Relaxed structures: SiC

The crystal structure of SiC was changed from P-6m2 to zinc blende, P63mc (form 1) or P63mc (form 2). The composition was held, and the atoms and the lattice relaxed within each structure's symmetry.

SiC (P-6m2), unstable to distortion according to a learned potential, relaxed in rVV10:
{"group": "P-6m2", "cell": {"a": 3.303, "c": 14.75}, "sites": [["C", "1a", 0, 0, 0], ["C", "1c", "1/3", "2/3", 0], ["C", "2g", 0, 0, 0.2425], ["Si", "1b", 0, 0, 0.5], ["Si", "1d", "1/3", "2/3", 0.5], ["Si", "2i", "2/3", "1/3", 0.2408]]}
